Relaxed structures: Ta5Nb2

Biaxial strain was applied to Ta5Nb2 in the (001) plane. Positive strain is tensile. The atoms and the rest of the lattice relaxed, so that the only stress is the imposed one.

Ta5Nb2 (I4/mmm), relaxed in PBEsol (VASP):
{"group": "I4/mmm", "cell": {"a": 3.276, "c": 22.962}, "sites": [["Nb", "4e", 0, 0, 0.2853], ["Ta", "2a", 0, 0, 0], ["Ta", "4e", 0, 0, 0.1433], ["Ta", "4e", 0, 0, 0.4285]]}

Ta5Nb2 (I4/mmm), -1.5% biaxial strain in the (001) plane, relaxed in r2SCAN (VASP):
{"group": "I4/mmm", "cell": {"a": 3.253, "c": 23.559}, "sites": [["Nb", "4e", 0, 0, 0.2851], ["Ta", "2a", 0, 0, 0], ["Ta", "4e", 0, 0, 0.1436], ["Ta", "4e", 0, 0, 0.4284]]}

Ta5Nb2 (I4/mmm), -1.5% biaxial strain in the (001) plane, relaxed in PBEsol (VASP):
{"group": "I4/mmm", "cell": {"a": 3.227, "c": 23.354}, "sites": [["Nb", "4e", 0, 0, 0.2852], ["Ta", "2a", 0, 0, 0], ["Ta", "4e", 0, 0, 0.1436], ["Ta", "4e", 0, 0, 0.4283]]}

Ta5Nb2 (I4/mmm), -3% biaxial strain in the (001) plane, relaxed in r2SCAN (VASP):
{"group": "I4/mmm", "cell": {"a": 3.204, "c": 24.033}, "sites": [["Nb", "4e", 0, 0, 0.285], ["Ta", "2a", 0, 0, 0], ["Ta", "4e", 0, 0, 0.1438], ["Ta", "4e", 0, 0, 0.4283]]}

Ta5Nb2 (I4/mmm), -3% biaxial strain in the (001) plane, relaxed in PBEsol (VASP):
{"group": "I4/mmm", "cell": {"a": 3.178, "c": 23.772}, "sites": [["Nb", "4e", 0, 0, 0.285], ["Ta", "2a", 0, 0, 0], ["Ta", "4e", 0, 0, 0.1439], ["Ta", "4e", 0, 0, 0.4282]]}

Ta5Nb2 (I4/mmm), -4.5% biaxial strain in the (001) plane, relaxed in r2SCAN (VASP):
{"group": "I4/mmm", "cell": {"a": 3.154, "c": 24.557}, "sites": [["Nb", "4e", 0, 0, 0.285], ["Ta", "2a", 0, 0, 0], ["Ta", "4e", 0, 0, 0.1439], ["Ta", "4e", 0, 0, 0.4282]]}

Ta5Nb2 (I4/mmm), -4.5% biaxial strain in the (001) plane, relaxed in PBEsol (VASP):
{"group": "I4/mmm", "cell": {"a": 3.129, "c": 24.25}, "sites": [["Nb", "4e", 0, 0, 0.285], ["Ta", "2a", 0, 0, 0], ["Ta", "4e", 0, 0, 0.1439], ["Ta", "4e", 0, 0, 0.4281]]}

Ta5Nb2 (I4/mmm), -4.5% biaxial strain in the (001) plane, other dimensions held, relaxed in r2SCAN (VASP):
{"group": "I4/mmm", "cell": {"a": 3.154, "c": 23.172}, "sites": [["Nb", "4e", 0, 0, 0.2849], ["Ta", "2a", 0, 0, 0], ["Ta", "4e", 0, 0, 0.1439], ["Ta", "4e", 0, 0, 0.4282]]}

Ta5Nb2 (I4/mmm), -4.5% biaxial strain in the (001) plane, other dimensions held, relaxed in PBEsol (VASP):
{"group": "I4/mmm", "cell": {"a": 3.129, "c": 22.963}, "sites": [["Nb", "4e", 0, 0, 0.285], ["Ta", "2a", 0, 0, 0], ["Ta", "4e", 0, 0, 0.1439], ["Ta", "4e", 0, 0, 0.4282]]}
